Relaxed structures: Li2YbLuF8

In Li2YbLuF8, every Lu atom was replaced by Y, Gd or Er. Each began in the structure of Li2YbLuF8, and the atoms and the lattice relaxed within its symmetry.

Li2YbLuF8 (I-4), relaxed in PBEsol (VASP):
{"group": "I-4", "cell": {"a": 5.109, "c": 10.446}, "sites": [["F", "8g", 0.1662, 0.784, 0.332], ["F", "8g", 0.1696, 0.2838, 0.9194], ["Li", "2a", 0, 0, 0], ["Li", "2c", 0, 0.5, 0.25], ["Lu", "2d", 0, 0.5, 0.75], ["Yb", "2b", 0, 0, 0.5]]}
